Relaxed structures from a DFT study of interstitial Ag in SiC (F-43m)

They can include metastable forms and reference structures, such as a clean host or a free molecule. Learned potentials proposed many of the starting structures, and made any amorphous part.

A periodic cell (AgC36Si36, charge +1), relaxed in r2SCAN:
73
Lattice="0 -4.3567 8.7134 8.7134 0 4.3567 -4.3567 8.7134 0" pbc="T T T"
C 1.092 1.102 1.103
C -1.084 3.25 1.112
Si 2.177 0.018 2.188
Si 0.017 2.177 2.185
Si -2.167 4.359 2.177
Si 0.029 6.546 2.18
C -1.071 1.056 3.233
C -1.079 5.466 3.241
C 1.09 -1.084 3.255
C 3.271 1.085 3.269
C 1.104 3.264 3.252
C 3.238 5.426 3.294
C 1.102 7.633 3.272
Si 0.001 -0.009 4.346
Si 2.191 2.181 4.335
Si 0.055 4.407 4.301
Si -2.169 6.55 4.329
Si 4.359 -0.001 4.356
Si 8.666 0.053 4.408
Si 6.527 2.174 4.382
Si 4.351 4.357 4.363
Si 2.179 6.552 4.371
C -0.983 3.363 5.34
C 3.275 -1.102 5.434
C 1.122 1.057 5.41
C 3.258 3.267 5.436
C -3.283 5.477 5.412
C 1.107 5.46 5.437
C 5.438 1.081 5.455
C 5.423 5.431 5.476
C 3.256 7.627 5.457
Si 0 -2.181 6.541
Si 2.184 -0.028 6.522
Si 6.519 -0.019 6.53
Ag -2.179 2.176 6.53
Si 0.179 2.177 6.522
Si 4.332 2.17 6.517
Si 2.193 4.374 6.522
Si -2.17 4.533 6.53
Si 0.018 6.536 6.515
Si 4.341 6.545 6.545
C 1.108 -1.116 7.624
C 5.44 -1.107 7.609
C 3.245 1.079 7.6
C 1.124 3.291 7.636
C 5.415 3.285 7.588
C 3.267 5.447 7.619
C -1.056 5.475 7.64
C -0.986 0.985 7.721
C -3.359 3.373 7.725
Si 6.529 2.171 8.532
Si 2.182 -2.188 8.726
Si 6.525 -2.191 8.695
Si 4.306 -0.054 8.662
Si 2.182 2.169 8.708
Si 0.012 4.365 8.712
Si 4.352 4.364 8.704
Si 0.055 -0.053 8.763
Si -2.175 2.189 8.888
C 5.338 0.99 9.701
C 5.442 -3.258 9.802
C 3.258 -1.106 9.8
C 7.64 -1.125 9.775
C 1.116 1.086 9.817
C -1.056 3.3 9.832
C 3.236 3.299 9.782
Si 4.34 -2.191 10.887
Si 6.532 -0.179 10.896
Si 2.188 -0.017 10.89
Si 4.18 2.182 10.892
Si 2.165 4.382 10.898
C 7.606 -3.245 11.988
C 5.414 -1.123 12.01

A periodic cell (AgC36Si36, charge +3), relaxed in r2SCAN:
73
Lattice="0 -4.3567 8.7134 8.7134 0 4.3567 -4.3567 8.7134 0" pbc="T T T"
C 1.074 1.082 1.085
C -1.105 3.251 1.089
Si 2.148 0.028 2.205
Si -0.006 2.164 2.167
Si 2.178 4.325 2.182
Si -2.178 4.36 2.167
Si 0.02 6.545 2.204
C -1.101 1.067 3.232
C 1.08 3.254 3.25
C -1.096 5.453 3.246
C 1.074 -1.081 3.261
C 3.25 1.08 3.278
C 3.239 5.437 3.268
C 1.097 7.637 3.273
Si -0.019 0.005 4.334
Si 2.18 2.184 4.336
Si 0.017 4.375 4.314
Si 4.345 4.367 4.346
Si -2.186 6.541 4.334
Si 4.348 -0.008 4.355
Si 8.677 0.014 4.374
Si 6.528 2.15 4.357
Si 2.165 6.54 4.357
C 3.258 -1.102 5.427
C 1.101 1.077 5.423
C 5.432 1.084 5.439
C -1.072 3.32 5.404
C 3.263 3.275 5.421
C 1.089 5.442 5.424
C -3.284 5.462 5.42
C 3.255 7.616 5.438
C 5.436 5.447 5.455
Si -0.015 -2.203 6.531
Si 2.168 -0.029 6.503
Si 6.513 -0.02 6.507
Si 0.219 2.237 6.536
Si 4.335 2.174 6.501
Si -2.184 4.442 6.518
Si 2.208 4.388 6.496
Si -0.01 6.516 6.495
Si 4.343 6.55 6.534
Ag -2.083 1.739 6.614
C 1.086 -1.114 7.601
C 5.427 -1.12 7.581
C 3.228 1.087 7.582
C -3.295 3.322 7.639
C 5.414 3.288 7.579
C -1.086 5.45 7.616
C 3.278 5.443 7.598
C 1.165 3.347 7.652
C -0.707 1.329 7.997
Si 6.509 2.183 8.543
Si 6.511 -2.238 8.633
Si 4.254 -0.088 8.606
Si 2.156 -2.211 8.699
Si 2.193 2.181 8.71
Si 0.003 4.381 8.709
Si 4.354 4.366 8.696
Si 0.072 -0.083 8.78
Si -2.165 2.244 8.925
C 5.272 1.045 9.634
C 7.622 -1.146 9.744
C 5.439 -3.252 9.796
C 3.23 -1.122 9.784
C 1.127 1.112 9.833
C 3.243 3.305 9.783
C -1.046 3.345 9.877
Si 6.243 -0.4 10.603
Si 4.282 -2.242 10.87
Si 4.201 2.191 10.876
Si 2.158 4.37 10.89
C 7.609 -3.268 11.973
C 5.39 -1.146 11.986

A periodic cell (AgC36Si36, charge +2, atomic moments summing to 0.6 μB), relaxed in r2SCAN:
73
Lattice="0 -4.3567 8.7134 8.7134 0 4.3567 -4.3567 8.7134 0" pbc="T T T"
C 1.077 1.081 1.085
C -1.098 3.255 1.085
Si 2.157 0.025 2.205
Si -0.001 2.168 2.165
Si 2.188 4.335 2.192
Si -2.174 4.362 2.166
Si 0.026 6.545 2.202
C -1.1 1.068 3.229
C -1.093 5.453 3.248
C 1.074 -1.082 3.26
C 3.246 1.078 3.279
C 1.082 3.254 3.253
C 3.252 5.434 3.28
C 1.098 7.635 3.275
Si -0.019 0.006 4.334
Si 2.178 2.183 4.339
Si 0.015 4.375 4.317
Si -2.186 6.542 4.334
Si 4.348 -0.007 4.355
Si 8.681 0.015 4.37
Si 6.532 2.157 4.359
Si 4.353 4.366 4.351
Si 2.168 6.539 4.36
C 3.257 -1.102 5.428
C 1.092 1.077 5.421
C 5.432 1.084 5.438
C -1.071 3.315 5.4
C 3.261 3.274 5.422
C 1.089 5.441 5.426
C -3.284 5.459 5.418
C 3.257 7.617 5.438
C 5.443 5.445 5.456
Si -0.011 -2.197 6.532
Si 2.161 -0.023 6.502
Si 6.513 -0.018 6.508
Si 0.205 2.242 6.537
Si 4.332 2.173 6.502
Si -2.186 4.438 6.516
Si 2.206 4.384 6.503
Si -0.012 6.517 6.496
Si 4.346 6.549 6.532
Ag -2.096 1.726 6.605
C 1.081 -1.108 7.606
C 5.424 -1.12 7.581
C 3.22 1.085 7.575
C -3.297 3.318 7.643
C 1.159 3.339 7.644
C 5.413 3.287 7.577
C -1.088 5.449 7.616
C 3.278 5.443 7.593
C -0.72 1.323 7.983
Si 6.511 2.188 8.545
Si 6.512 -2.236 8.635
Si 4.25 -0.078 8.604
Si 2.155 -2.205 8.7
Si 2.188 2.18 8.713
Si 0.002 4.377 8.709
Si 4.351 4.366 8.694
Si 0.088 -0.053 8.795
Si -2.16 2.248 8.914
C 5.261 1.04 9.624
C 7.622 -1.156 9.736
C 5.436 -3.257 9.793
C 3.232 -1.122 9.784
C 3.242 3.303 9.782
C 1.145 1.1 9.851
C -1.052 3.339 9.873
Si 6.244 -0.402 10.604
Si 4.284 -2.24 10.872
Si 4.202 2.196 10.88
Si 2.159 4.373 10.891
C 7.61 -3.265 11.972
C 5.386 -1.156 11.987

A periodic cell (AgC36Si36, charge +1), relaxed in r2SCAN:
73
Lattice="0 -4.3567 8.7134 8.7134 0 4.3567 -4.3567 8.7134 0" pbc="T T T"
Si -4.255 8.691 0.052
C 1.139 1.105 1.104
C -1.062 3.253 1.08
Si 2.15 -0.003 2.195
Si 0.033 2.185 2.183
Si -2.153 4.323 2.178
Si 2.183 4.376 2.186
Si 0.001 6.39 2.204
C 1.117 -1.106 3.282
C -1.041 1.084 3.26
C 3.261 1.12 3.288
C 1.112 3.275 3.273
C -1.088 5.399 3.297
C 3.329 5.402 3.279
C 1.168 7.424 3.472
Si -2.135 2.159 4.348
Si 6.57 2.166 4.34
Si 0.039 -0.001 4.359
Si 2.198 2.199 4.374
Si 0.029 4.334 4.385
Si 4.411 4.326 4.365
Si -2.158 6.525 4.361
Si 4.378 -0.01 4.493
Si 2.284 6.429 4.459
C 1.116 1.091 5.442
C 5.498 1.104 5.449
C -1.069 3.248 5.45
C -3.259 5.431 5.419
C 5.492 5.421 5.446
C 3.266 -1.101 5.465
C 3.308 3.26 5.45
C 1.124 5.395 5.494
C 3.344 7.605 5.471
Si 0.051 -2.18 6.514
Si 2.188 0.007 6.542
Si 6.593 0.013 6.516
Si 0.027 2.162 6.529
Si 4.388 2.181 6.537
Si -2.187 4.344 6.491
Si 0.03 6.54 6.523
Si 4.415 6.507 6.547
Si 2.223 4.329 6.553
C -1.15 5.469 7.531
C 1.101 -1.084 7.613
C 5.482 -1.042 7.558
C -1.055 1.074 7.613
C 3.283 1.102 7.609
C -3.231 3.241 7.615
C 5.481 3.245 7.621
C 1.117 3.254 7.619
C 3.313 5.426 7.616
Si -0.032 4.419 8.513
Si 6.601 -2.121 8.636
Si 2.189 -2.159 8.692
Si 0.018 -0.014 8.703
Si 4.385 0.017 8.673
Si -2.152 2.141 8.697
Si 2.193 2.169 8.721
Si 4.402 4.343 8.691
C 5.259 -2.94 9.456
C 7.677 -1.102 9.789
C 3.223 -1 9.759
C 5.509 1.045 9.782
C 1.101 1.077 9.8
C -1.118 3.24 9.778
C 3.39 3.181 9.782
Si 4.336 -1.991 10.814
Ag 0.514 4.398 10.814
Si 6.596 -0.02 10.871
Si 4.449 2.092 10.892
Si 2.615 4.103 11.129
C 7.755 -3.265 12.04
C 5.498 -1.091 11.961

A periodic cell (AgC72Si72, charge +1), relaxed in r2SCAN:
145
Lattice="-8.7134 -6.535 6.535 -8.7134 -6.535 -6.535 8.7134 -6.535 6.535" pbc="T T T"
C -9.824 -7.618 -5.425
Si -8.729 -8.704 -4.338
Si -6.537 -6.513 -4.336
C -9.802 -9.798 -3.261
C -7.622 -7.621 -3.266
C -5.442 -5.436 -3.259
Si -13.056 -10.869 -2.188
Si -10.892 -8.711 -2.181
Si -6.534 -8.712 -2.18
Si -8.709 -6.531 -2.181
Si -4.358 -6.534 -2.177
C -9.801 -11.975 -1.092
C -14.135 -11.94 -1.067
C -11.983 -9.792 -1.095
C -7.623 -9.804 -1.095
C -3.271 -9.801 -1.099
C -9.8 -7.625 -1.101
C -5.448 -7.621 -1.092
C -3.27 -5.449 -1.09
Si -13.065 -13.061 0.006
Si -10.905 -10.891 -0.014
Si -6.54 -10.912 -0.024
Si -2.19 -10.878 0
Si -8.729 -8.72 -0.023
Si -4.341 -8.705 -0.021
Si -6.532 -6.513 -0.022
Si -2.165 -6.534 -0.014
Si -0.006 -4.364 0.006
Si -4.356 -4.342 -0.015
Si -2.196 -2.17 0.017
Si -0.053 -13.014 0.054
C -5.424 -9.826 1.047
C -7.648 -7.599 1.047
C -9.801 -14.159 1.092
C -14.136 -14.135 1.128
C -11.982 -11.98 1.088
C -7.629 -12.002 1.064
C -3.271 -11.981 1.086
C 1.087 -11.959 1.111
C -9.823 -9.806 1.064
C -1.086 -9.802 1.085
C -3.248 -7.618 1.066
C 1.088 -7.633 1.098
C -5.443 -5.422 1.066
C -1.088 -5.446 1.089
C -3.272 -3.265 1.091
C 1.065 -3.291 1.127
Si -6.537 -8.713 1.993
Si -8.767 -10.946 2.121
Si -4.304 -6.479 2.122
Si -13.056 -15.256 2.199
Si -10.905 -13.082 2.178
Si -6.54 -13.09 2.154
Si -2.19 -13.066 2.189
Si -13.07 -10.89 2.18
Si -4.352 -10.898 2.168
Si 0 -10.878 2.191
Si -10.909 -8.719 2.158
Si -2.161 -8.706 2.158
Si 2.179 -8.715 2.186
Si 0 -6.538 2.178
Si 2.18 -4.379 2.197
Si -2.167 -4.342 2.174
C -5.424 -12.02 3.241
C -7.729 -9.905 3.159
C -3.23 -9.826 3.241
C -9.841 -7.598 3.242
C -5.342 -7.519 3.162
C -9.801 -16.329 3.27
C -11.983 -14.163 3.276
C -7.622 -14.161 3.263
C -3.27 -14.166 3.267
C -9.822 -12.003 3.261
C -1.085 -11.984 3.267
C -11.978 -9.803 3.265
C 1.088 -9.796 3.275
C -1.092 -7.622 3.266
C 3.269 -7.631 3.273
C 1.085 -5.456 3.273
C -3.248 -5.421 3.26
C 3.263 -3.271 3.268
Si -8.729 -13.091 4.348
Si -10.909 -10.911 4.349
Si -2.162 -6.514 4.348
Si -8.728 -17.406 4.364
Si -10.892 -15.249 4.357
Si -6.536 -15.247 4.356
Si -4.342 -13.089 4.362
Si -6.535 -11.075 4.356
Si -2.16 -10.909 4.362
Si 2.18 -10.882 4.356
Si -8.897 -8.713 4.354
Ag -6.537 -8.714 4.354
Si -4.175 -8.712 4.354
Si -0.003 -8.713 4.355
Si 4.358 -8.714 4.355
Si 2.177 -6.544 4.354
Si -6.535 -6.351 4.356
Si 0.001 -4.357 4.355
Si 4.353 -4.358 4.353
C -9.823 -18.493 5.45
C -7.621 -16.336 5.448
C -9.799 -14.169 5.443
C -5.447 -14.161 5.447
C -3.248 -12.003 5.449
C 1.087 -11.969 5.438
C -1.092 -9.802 5.446
C 3.269 -9.794 5.439
C 1.085 -7.629 5.437
C 5.446 -7.622 5.445
C 3.267 -5.455 5.435
C -7.647 -12.021 5.469
C -5.343 -9.907 5.55
C -9.841 -9.825 5.469
C -3.23 -7.599 5.468
C -7.726 -7.519 5.551
Si -8.71 -15.251 6.536
Si -4.359 -15.247 6.535
Si -2.166 -13.082 6.534
Si 0 -10.887 6.532
Si 2.176 -8.711 6.523
Si -0.004 -6.547 6.52
Si 4.354 -6.536 6.53
Si -6.537 -17.406 6.556
Si -6.532 -13.092 6.555
Si -4.304 -10.947 6.589
Si -2.163 -8.719 6.553
Si -6.536 -8.712 6.717
C -5.442 -16.33 7.633
C -3.27 -14.159 7.618
C -5.443 -12.004 7.645
C -1.088 -11.979 7.622
C -3.248 -9.807 7.646
C 1.086 -9.792 7.614
C 3.268 -7.63 7.612
Si -4.356 -13.084 8.725
Si -0.006 -13.061 8.704
Si -2.167 -10.892 8.726
Si 2.181 -10.868 8.69
Si 0 -8.711 8.711
Si 4.353 -8.712 8.709
C -3.272 -11.977 9.801
C 1.067 -11.94 9.777
C 3.264 -9.797 9.798
Si -2.197 -13.05 10.897

A periodic cell (AgC72Si72, charge +2, atomic moments summing to 0.6 μB), relaxed in r2SCAN:
145
Lattice="-8.7134 -6.535 6.535 -8.7134 -6.535 -6.535 8.7134 -6.535 6.535" pbc="T T T"
C -9.809 -7.623 -5.438
Si -8.728 -8.705 -4.337
Si -6.539 -6.488 -4.309
C -9.803 -9.801 -3.265
C -7.623 -7.618 -3.264
C -5.439 -5.422 -3.244
Si -8.702 -10.884 -2.184
Si -10.896 -8.715 -2.183
Si -6.532 -8.708 -2.179
Si -4.356 -6.528 -2.171
C -14.148 -11.964 -1.079
C -9.786 -11.961 -1.094
C -11.991 -9.798 -1.102
C -7.619 -9.798 -1.094
C -3.274 -9.811 -1.091
C -9.808 -7.625 -1.1
C -5.447 -7.619 -1.092
C -3.268 -5.447 -1.084
Si -13.055 -13.036 0.017
Si -0.024 -13.043 0.028
Si -10.91 -10.889 -0.026
Si -6.54 -10.907 -0.025
Si -2.185 -10.889 0.002
Si -8.729 -8.716 -0.027
Si -4.347 -8.707 -0.019
Si 0.004 -8.723 0.006
Si -6.535 -6.512 -0.024
Si -2.178 -6.533 0
Si -4.356 -4.349 -0.005
Si -0.009 -4.348 0
Si -2.194 -2.172 0.014
C -7.648 -7.596 1.049
C -9.79 -14.156 1.098
C -11.976 -11.965 1.096
C -7.632 -12.008 1.057
C -3.274 -11.979 1.093
C 1.089 -11.972 1.101
C -9.836 -9.8 1.051
C -5.441 -9.814 1.061
C -1.088 -9.806 1.087
C -3.264 -7.625 1.083
C 1.091 -7.629 1.093
C -5.447 -5.438 1.078
C -1.082 -5.442 1.085
C -3.268 -3.268 1.091
C 1.085 -3.277 1.116
C -14.116 -14.082 1.178
Si -6.546 -8.693 2.019
Si -6.551 -13.143 2.106
Si -8.811 -10.964 2.077
Si -4.334 -6.507 2.149
Si -13.044 -15.248 2.217
Si -10.911 -13.087 2.174
Si -2.185 -13.068 2.184
Si -13.07 -10.882 2.186
Si -4.359 -10.886 2.167
Si -0.003 -10.887 2.185
Si -10.914 -8.715 2.16
Si -2.161 -8.709 2.16
Si 2.178 -8.716 2.185
Si 0.007 -6.534 2.175
Si 2.185 -4.371 2.196
Si -2.171 -4.349 2.174
C -7.791 -9.847 3.1
C -5.436 -12.056 3.209
C -9.839 -7.596 3.243
C -5.417 -7.573 3.239
C -9.789 -16.338 3.286
C -11.976 -14.159 3.288
C -7.629 -14.173 3.261
C -3.271 -14.163 3.265
C -9.83 -12.007 3.259
C -1.09 -11.984 3.267
C -11.979 -9.798 3.27
C -3.243 -9.814 3.261
C 1.085 -9.801 3.266
C -1.088 -7.62 3.26
C 3.268 -7.631 3.271
C 1.091 -5.451 3.27
C -3.259 -5.436 3.26
C 3.267 -3.268 3.269
Si -6.821 -11.304 4.071
Si -8.782 -13.143 4.341
Si -8.868 -8.692 4.347
Si -0.002 -8.716 4.349
Si -2.136 -6.491 4.341
Si -4.354 -4.347 4.346
Si -8.712 -17.421 4.37
Si -10.899 -15.265 4.363
Si -6.535 -15.26 4.356
Si -4.351 -13.099 4.366
Si -0.003 -13.068 4.356
Si -10.912 -10.904 4.352
Si -2.164 -10.905 4.363
Si 2.176 -10.877 4.361
Ag -6.44 -9.167 4.446
Si 4.356 -8.712 4.36
Si -4.131 -8.641 4.373
Si 2.177 -6.545 4.354
Si -6.534 -6.448 4.357
Si 4.351 -4.361 4.357
C -5.45 -14.167 5.443
C -3.263 -11.994 5.444
C 1.084 -11.971 5.436
C -1.092 -9.803 5.445
C 3.27 -9.802 5.442
C 1.085 -7.636 5.433
C 5.447 -7.622 5.448
C 3.265 -5.456 5.44
C -9.81 -18.51 5.45
C -7.619 -16.339 5.452
C -9.823 -14.188 5.46
C -7.681 -12.055 5.458
C -9.828 -9.812 5.453
C -7.649 -7.574 5.477
C -3.181 -7.546 5.487
C -5.071 -9.562 5.824
Si -6.533 -17.417 6.549
Si -4.361 -15.254 6.534
Si -6.525 -13.099 6.545
Si -2.172 -13.083 6.535
Si -0.002 -10.893 6.531
Si 2.174 -8.728 6.515
Si -0.004 -6.553 6.508
Si 4.356 -6.537 6.529
Si -4.262 -10.944 6.63
Si -2.144 -8.714 6.562
Si -6.516 -8.64 6.76
C -5.444 -16.334 7.63
C -3.276 -14.159 7.617
C -5.447 -11.994 7.632
C -1.091 -11.981 7.622
C 1.085 -9.804 7.615
C 3.274 -7.654 7.595
C -3.207 -9.795 7.687
Si -4.358 -13.084 8.724
Si -0.005 -13.057 8.705
Si -2.148 -10.9 8.747
Si 2.177 -10.883 8.7
Si -0.002 -8.728 8.71
Si 4.357 -8.721 8.71
C -3.273 -11.979 9.804
C 1.079 -11.965 9.792
C 3.263 -9.804 9.795
Si -2.197 -13.053 10.898

A periodic cell (AgC36Si36, charge +2, net moment 1 μB), relaxed in HSE06:
73
Lattice="0 -4.3567 8.7134 8.7134 0 4.3567 -4.3567 8.7134 0" pbc="T T T"
C 1.076 1.08 1.084
C -1.099 3.255 1.086
Si 2.154 0.027 2.208
Si -0.002 2.167 2.164
Si 2.188 4.335 2.191
Si -2.174 4.363 2.165
Si 0.026 6.543 2.2
C -1.1 1.067 3.23
C -1.093 5.453 3.248
C 1.073 -1.082 3.264
C 3.245 1.078 3.281
C 1.081 3.253 3.252
C 3.251 5.434 3.278
C 1.096 7.634 3.273
Si -0.02 0.008 4.337
Si 2.178 2.185 4.338
Si 0.013 4.373 4.316
Si 4.354 4.37 4.348
Si -2.185 6.542 4.336
Si 4.349 -0.007 4.356
Si 8.681 0.013 4.368
Si 6.532 2.157 4.358
Si 2.167 6.539 4.359
C 3.258 -1.101 5.428
C 1.095 1.078 5.421
C 5.433 1.085 5.439
C -1.07 3.306 5.401
C 3.264 3.275 5.42
C 1.087 5.44 5.425
C -3.281 5.458 5.421
C 3.257 7.616 5.438
C 5.442 5.447 5.457
Si -0.011 -2.198 6.532
Si 2.161 -0.023 6.504
Si 6.513 -0.018 6.508
Si 0.211 2.25 6.531
Si 4.332 2.175 6.502
Si -2.185 4.43 6.517
Si 2.209 4.387 6.5
Si -0.012 6.516 6.497
Si 4.347 6.55 6.533
Ag -2.094 1.734 6.609
C 1.082 -1.109 7.606
C 5.424 -1.12 7.582
C 3.22 1.086 7.575
C -3.297 3.31 7.642
C 1.162 3.343 7.644
C 5.413 3.287 7.578
C -1.088 5.445 7.616
C 3.281 5.441 7.593
C -0.722 1.328 7.98
Si 6.512 2.188 8.548
Si 6.513 -2.238 8.632
Si 4.251 -0.075 8.604
Si 2.157 -2.207 8.698
Si 2.186 2.178 8.712
Si 0.002 4.377 8.71
Si 4.353 4.367 8.696
Si 0.087 -0.054 8.793
Si -2.165 2.256 8.919
C 5.269 1.041 9.631
C 7.62 -1.156 9.737
C 5.435 -3.254 9.793
C 3.233 -1.122 9.784
C 1.142 1.095 9.848
C 3.241 3.302 9.781
C -1.052 3.342 9.877
Si 6.232 -0.408 10.592
Si 4.281 -2.241 10.873
Si 4.204 2.196 10.88
Si 2.157 4.373 10.889
C 7.61 -3.266 11.972
C 5.386 -1.155 11.985

A periodic cell (AgC36Si36, charge +1), relaxed in HSE06:
73
Lattice="0 -4.3567 8.7134 8.7134 0 4.3567 -4.3567 8.7134 0" pbc="T T T"
C 1.092 1.102 1.103
C -1.084 3.25 1.112
Si 2.177 0.018 2.188
Si 0.017 2.177 2.185
Si -2.167 4.359 2.177
Si 0.029 6.546 2.18
C -1.071 1.056 3.233
C -1.079 5.466 3.241
C 1.09 -1.084 3.255
C 3.271 1.085 3.269
C 1.104 3.264 3.252
C 3.238 5.426 3.294
C 1.102 7.633 3.272
Si 0.001 -0.009 4.346
Si 2.191 2.181 4.335
Si 0.055 4.407 4.301
Si -2.169 6.55 4.329
Si 4.359 -0.001 4.356
Si 8.666 0.053 4.408
Si 6.527 2.174 4.382
Si 4.351 4.357 4.363
Si 2.179 6.552 4.371
C -0.983 3.363 5.34
C 3.275 -1.102 5.434
C 1.122 1.057 5.41
C 3.258 3.267 5.436
C -3.283 5.477 5.412
C 1.107 5.46 5.437
C 5.438 1.081 5.455
C 5.423 5.431 5.476
C 3.256 7.627 5.457
Si 0 -2.181 6.541
Si 2.184 -0.028 6.522
Si 6.519 -0.019 6.53
Ag -2.179 2.176 6.53
Si 0.179 2.177 6.522
Si 4.332 2.17 6.517
Si 2.193 4.374 6.522
Si -2.17 4.533 6.53
Si 0.018 6.536 6.515
Si 4.341 6.545 6.545
C 1.108 -1.116 7.624
C 5.44 -1.107 7.609
C 3.245 1.079 7.6
C 1.124 3.291 7.636
C 5.415 3.285 7.588
C 3.267 5.447 7.619
C -1.056 5.475 7.64
C -0.986 0.985 7.721
C -3.359 3.373 7.725
Si 6.529 2.171 8.532
Si 2.182 -2.188 8.726
Si 6.525 -2.191 8.695
Si 4.306 -0.054 8.662
Si 2.182 2.169 8.708
Si 0.012 4.365 8.712
Si 4.352 4.364 8.704
Si 0.055 -0.053 8.763
Si -2.175 2.189 8.888
C 5.338 0.99 9.701
C 5.442 -3.258 9.802
C 3.258 -1.106 9.8
C 7.64 -1.125 9.775
C 1.116 1.086 9.817
C -1.056 3.3 9.832
C 3.236 3.299 9.782
Si 4.34 -2.191 10.887
Si 6.532 -0.179 10.896
Si 2.188 -0.017 10.89
Si 4.18 2.182 10.892
Si 2.165 4.382 10.898
C 7.606 -3.245 11.988
C 5.414 -1.123 12.01

A periodic cell (AgC36Si36, net moment 1 μB), relaxed in HSE06:
73
Lattice="0 -4.3567 8.7134 8.7134 0 4.3567 -4.3567 8.7134 0" pbc="T T T"
C 1.093 1.101 1.102
C -1.087 3.249 1.111
Si 2.176 0.017 2.19
Si 0.02 2.18 2.183
Si -2.168 4.361 2.176
Si 0.029 6.543 2.182
C -1.07 1.062 3.234
C -1.082 5.465 3.244
C 1.088 -1.085 3.259
C 3.272 1.085 3.265
C 1.106 3.266 3.254
C 3.237 5.428 3.291
C 1.1 7.63 3.272
Si 0.003 -0.004 4.349
Si 2.195 2.18 4.335
Si 0.056 4.41 4.302
Si -2.17 6.55 4.333
Si 4.358 -0.001 4.354
Si 8.665 0.054 4.408
Si 6.525 2.173 4.379
Si 4.35 4.356 4.36
Si 2.179 6.55 4.372
C -0.989 3.365 5.338
C 3.275 -1.101 5.435
C 1.125 1.064 5.414
C 3.261 3.267 5.436
C -3.283 5.477 5.418
C 1.109 5.459 5.44
C 5.438 1.082 5.452
C 5.421 5.432 5.476
C 3.255 7.629 5.458
Si -0.001 -2.179 6.544
Si 2.185 -0.025 6.523
Si 6.521 -0.014 6.529
Ag -2.177 2.175 6.531
Si 0.178 2.177 6.525
Si 4.332 2.169 6.516
Si 2.197 4.373 6.523
Si -2.17 4.532 6.53
Si 0.018 6.536 6.516
Si 4.34 6.546 6.547
C 1.108 -1.114 7.625
C 5.443 -1.107 7.607
C 3.245 1.079 7.602
C 1.126 3.29 7.632
C 5.417 3.283 7.587
C 3.269 5.447 7.623
C -1.058 5.474 7.64
C -0.991 0.983 7.723
C -3.358 3.373 7.725
Si 6.53 2.173 8.533
Si 2.181 -2.185 8.726
Si 6.527 -2.191 8.696
Si 4.307 -0.055 8.658
Si 2.181 2.171 8.708
Si 0.011 4.361 8.712
Si 4.351 4.362 8.707
Si 0.053 -0.053 8.764
Si -2.177 2.186 8.89
C 5.343 0.987 9.698
C 5.441 -3.261 9.798
C 3.258 -1.106 9.798
C 7.641 -1.123 9.776
C 1.115 1.085 9.815
C -1.06 3.294 9.834
C 3.234 3.295 9.786
Si 4.34 -2.192 10.884
Si 6.531 -0.18 10.893
Si 2.187 -0.015 10.888
Si 4.183 2.182 10.892
Si 2.162 4.38 10.897
C 7.604 -3.247 11.987
C 5.415 -1.123 12.004

A periodic cell (AgC36Si36, charge +3), relaxed in HSE06:
73
Lattice="0 -4.3567 8.7134 8.7134 0 4.3567 -4.3567 8.7134 0" pbc="T T T"
C 1.074 1.081 1.083
C -1.107 3.249 1.09
Si 2.145 0.03 2.208
Si -0.006 2.162 2.167
Si 2.176 4.327 2.181
Si -2.179 4.36 2.168
Si 0.018 6.547 2.207
C -1.101 1.065 3.233
C 1.078 3.254 3.248
C -1.098 5.452 3.246
C 1.072 -1.081 3.264
C 3.251 1.079 3.279
C 3.237 5.437 3.265
C 1.095 7.636 3.272
Si -0.019 0.007 4.335
Si 2.182 2.187 4.334
Si 0.015 4.375 4.314
Si 4.344 4.37 4.344
Si -2.186 6.542 4.337
Si 4.35 -0.008 4.356
Si 8.677 0.012 4.371
Si 6.528 2.149 4.356
Si 2.163 6.541 4.356
C 3.259 -1.102 5.427
C 1.104 1.076 5.421
C 5.432 1.084 5.439
C -1.073 3.311 5.405
C 3.264 3.276 5.419
C 1.087 5.441 5.423
C -3.281 5.458 5.421
C 3.255 7.614 5.437
C 5.434 5.446 5.457
Si -0.014 -2.207 6.53
Si 2.17 -0.028 6.504
Si 6.513 -0.019 6.507
Si 0.228 2.247 6.521
Si 4.336 2.176 6.5
Si -2.183 4.435 6.518
Si 2.21 4.391 6.492
Si -0.011 6.517 6.496
Si 4.342 6.552 6.536
Ag -2.074 1.749 6.625
C 1.087 -1.116 7.6
C 5.427 -1.12 7.583
C 3.228 1.09 7.581
C -3.294 3.313 7.637
C 5.415 3.286 7.58
C -1.085 5.446 7.616
C 3.279 5.442 7.6
C 1.165 3.347 7.652
C -0.691 1.34 8.012
Si 6.511 2.183 8.547
Si 6.51 -2.239 8.63
Si 4.255 -0.083 8.606
Si 2.159 -2.213 8.698
Si 2.194 2.183 8.708
Si 0.003 4.382 8.71
Si 4.355 4.365 8.698
Si 0.076 -0.096 8.784
Si -2.179 2.254 8.932
C 5.283 1.048 9.645
C 7.622 -1.145 9.747
C 5.437 -3.249 9.796
C 3.23 -1.12 9.782
C 1.119 1.117 9.826
C 3.243 3.302 9.782
C -1.046 3.345 9.876
Si 6.224 -0.413 10.584
Si 4.278 -2.241 10.87
Si 4.204 2.192 10.877
Si 2.156 4.37 10.889
C 7.608 -3.27 11.971
C 5.393 -1.143 11.985
